Relaxed structures: Zn2GeSi2O8

One point defect at a time was put into Zn2GeSi2O8: O vacancy (site 2 of 4); O vacancy (site 4 of 4); Si vacancy. The perfect cell has 26 atoms. Its lattice was held, and the atoms relaxed.

Zn2GeSi2O8 (P-1), relaxed in r2SCAN (VASP):
{"group": "P-1", "cell": {"a": 2.944, "b": 6.473, "c": 7.759, "alpha": 92.12, "beta": 100.93, "gamma": 103.14}, "sites": [["Ge", "1a", 0, 0, 0], ["O", "2i", 0.0312, 0.8665, 0.1951], ["O", "2i", 0.1733, 0.8015, 0.5446], ["O", "2i", 0.3596, 0.8146, 0.9046], ["O", "2i", 0.373, 0.4612, 0.2849], ["Si", "2i", 0.1925, 0.6684, 0.7163], ["Zn", "2i", 0.403, 0.1639, 0.6433]]}

Zn2GeSi2O8 (started in P-1), relaxed in PBEsol (Quantum ESPRESSO) (doubtful: it relaxed to a cell whose proportions differ from the given one's by over 8%):
{"group": "C2/m", "cell": {"a": 12.618, "b": 2.949, "c": 9.477, "beta": 126.74}, "sites": [["Ge", "2a", 0, 0, 0], ["O", "4i", 0.0461, 0.5, 0.9055], ["O", "4i", 0.0876, 0, 0.7137], ["O", "4i", 0.1304, 0.5, 0.4569], ["O", "4i", 0.1648, 0, 0.1955], ["Si", "4i", 0.0228, 0.5, 0.715], ["Zn", "4i", 0.2409, 0, 0.6437]]}

A neutral O vacancy (site 2 of 4) in Zn2GeSi2O8 (P-1), 26-atom cell, relaxed in r2SCAN (VASP):
25
Lattice="0 -5.8871 0 6.3033 -1.4718 -0.0352 0.6812 1.4718 7.5874" pbc="T T T"
Ge 5.798 -1.379 0.215
O 4.855 -5.884 0.78
O 4.846 -2.807 0.757
O 0.935 -2.848 1.324
O 0.862 0.006 1.349
Si 4.28 -5.855 2.282
Si 4.276 -2.912 2.255
O 3.459 -4.387 2.355
O 3.446 -1.437 2.436
Zn 1.206 -4.387 2.581
Zn 1.2 -1.452 2.661
O 5.414 -5.861 3.447
O 5.393 -2.967 3.434
O 1.635 -3.035 4.092
O 1.581 -0.061 4.107
Zn 5.892 -4.411 4.885
Zn 5.728 -1.5 4.882
O 3.547 -1.584 5.193
Si 2.686 -3.071 5.334
O 3.436 -4.58 5.379
Si 2.605 -0.159 5.361
O 6.285 -5.926 6.09
O 6.192 -2.934 6.146
O 2.061 -2.905 6.803
Ge 1.383 -1.254 7.164

A neutral O vacancy (site 2 of 4) in Zn2GeSi2O8 (P-1), 26-atom cell, relaxed in PBEsol (Quantum ESPRESSO) (doubtful: it relaxed to a cell whose proportions differ from the given one's by over 8%):
25
Lattice="0 -5.8981 0 6.309 -1.4745 -0.0349 0.6822 1.4745 7.5915" pbc="T T T"
Ge 5.862 -1.364 0.203
O 4.907 -2.812 0.744
O 4.902 -5.884 0.773
O 0.94 -2.857 1.337
O 0.916 0.006 1.351
Si 4.311 -2.914 2.243
Si 4.306 -5.868 2.278
O 3.482 -4.392 2.337
O 3.466 -1.442 2.419
Zn 1.223 -4.398 2.582
Zn 1.202 -1.458 2.663
O 5.414 -2.971 3.443
O 5.425 -5.876 3.467
O 1.626 -3.04 4.082
O 1.572 -0.061 4.089
Zn 5.906 -4.428 4.881
Zn 5.698 -1.506 4.889
O 3.521 -1.584 5.224
O 3.408 -4.588 5.414
Si 2.656 -3.076 5.351
Si 2.565 -0.156 5.374
O 6.316 -5.951 6.077
O 6.143 -2.948 6.141
O 2.003 -2.911 6.823
Ge 1.319 -1.246 7.183

A neutral O vacancy (site 4 of 4) in Zn2GeSi2O8 (P-1), 26-atom cell, relaxed in r2SCAN (VASP):
25
Lattice="0 -5.8871 0 6.3033 -1.4718 -0.0352 0.6812 1.4718 7.5874" pbc="T T T"
Ge 0.153 -0.011 0.152
O 5.168 -5.804 0.726
O 5.13 -3.043 0.693
O 0.995 -2.929 1.486
Si 4.395 -5.876 2.149
Si 4.369 -2.957 2.122
O 3.579 -1.462 2.142
O 3.521 -4.427 2.237
Zn 1.25 -4.39 2.716
Zn 1.126 -1.453 2.715
O 5.404 -5.899 3.424
O 5.398 -2.925 3.377
O 1.637 0.001 3.991
O 1.574 -2.929 4.142
Zn 5.756 -4.457 4.896
Zn 5.599 -1.434 4.964
O 3.428 -1.467 5.263
Si 2.558 -0.015 5.345
O 3.363 -4.425 5.356
Si 2.577 -2.933 5.405
O 6.174 -5.888 6.146
O 5.986 -2.957 6.052
O 1.84 -0.114 6.796
O 1.879 -2.846 6.868
Ge 6.965 -2.949 7.534

A neutral O vacancy (site 4 of 4) in Zn2GeSi2O8 (P-1), 26-atom cell, relaxed in PBEsol (Quantum ESPRESSO) (doubtful: it relaxed to a cell whose proportions differ from the given one's by over 8%):
25
Lattice="0 -5.8981 0 6.309 -1.4745 -0.0349 0.6822 1.4745 7.5915" pbc="T T T"
Ge 0.153 -0.016 0.152
O 5.161 -5.82 0.718
O 5.124 -3.045 0.685
O 0.998 -2.936 1.494
Si 4.378 -2.961 2.132
Si 4.402 -5.885 2.158
O 3.523 -4.433 2.249
O 3.579 -1.464 2.151
Zn 1.235 -4.398 2.722
Zn 1.122 -1.458 2.717
O 5.425 -5.911 3.433
O 5.416 -2.926 3.389
O 1.637 0.001 3.972
O 1.564 -2.93 4.138
Zn 5.783 -4.464 4.895
Zn 5.596 -1.437 4.974
O 3.433 -1.469 5.257
Si 2.551 -0.013 5.34
O 3.365 -4.433 5.355
Si 2.574 -2.939 5.406
O 6.194 -5.902 6.132
O 5.986 -2.964 6.053
O 1.852 -0.118 6.809
O 1.893 -2.85 6.886
Ge 6.968 -2.957 7.541

A neutral Si vacancy in Zn2GeSi2O8 (P-1), 26-atom cell, spin-polarized, relaxed in r2SCAN (VASP):
25
Lattice="0 -5.8871 0 6.3033 -1.4718 -0.0352 0.6812 1.4718 7.5874" pbc="T T T"
Ge 0.078 -2.924 0.002
O 5.266 -5.887 0.71
O 5.217 -2.941 0.705
O 1.052 -2.945 1.53
O 1.064 0.003 1.531
Si 4.395 -5.882 2.12
O 3.581 -4.416 2.112
Si 4.391 -2.946 2.116
O 3.598 -1.468 2.132
Zn 1.225 -4.392 2.794
Zn 1.203 -1.494 2.788
O 5.373 -5.861 3.407
O 5.401 -2.97 3.378
O 1.376 0 3.996
O 1.535 -2.94 4.145
Zn 5.461 -4.418 4.904
Zn 5.548 -1.471 4.865
O 3.569 -4.208 5.343
O 3.605 -1.707 5.335
Si 2.579 -2.95 5.412
O 6.063 -5.881 6.039
O 6.109 -2.943 6.031
O 1.782 -2.946 6.884
O 1.717 0.01 6.94
Ge 0.732 1.458 7.58

A neutral Si vacancy in Zn2GeSi2O8 (P-1), 26-atom cell, spin-polarized, relaxed in PBEsol (Quantum ESPRESSO) (doubtful: it relaxed to a cell whose proportions differ from the given one's by over 8%):
25
Lattice="0 -5.8981 0 6.309 -1.4745 -0.0349 0.6822 1.4745 7.5915" pbc="T T T"
O 5.292 -5.908 0.699
O 5.224 -2.941 0.7
O 1.101 0.012 1.534
O 1.05 -2.954 1.57
Si 4.411 -5.898 2.111
O 3.584 -4.434 2.095
Si 4.39 -2.956 2.114
O 3.599 -1.47 2.127
Zn 1.199 -4.406 2.833
Zn 1.19 -1.475 2.802
O 5.382 -5.868 3.415
O 5.396 -2.994 3.394
O 1.299 -0.002 4.037
O 1.58 -2.916 4.114
Zn 5.378 -4.448 4.944
Zn 5.582 -1.496 4.859
O 3.507 -4.277 5.318
O 3.636 -1.653 5.313
Si 2.642 -2.924 5.395
O 6.073 -5.893 6.025
O 6.067 -2.976 6.045
O 1.807 -2.926 6.874
O 1.748 0.009 6.978
Ge 0.766 -4.442 7.564
Ge 0.779 -1.437 7.585
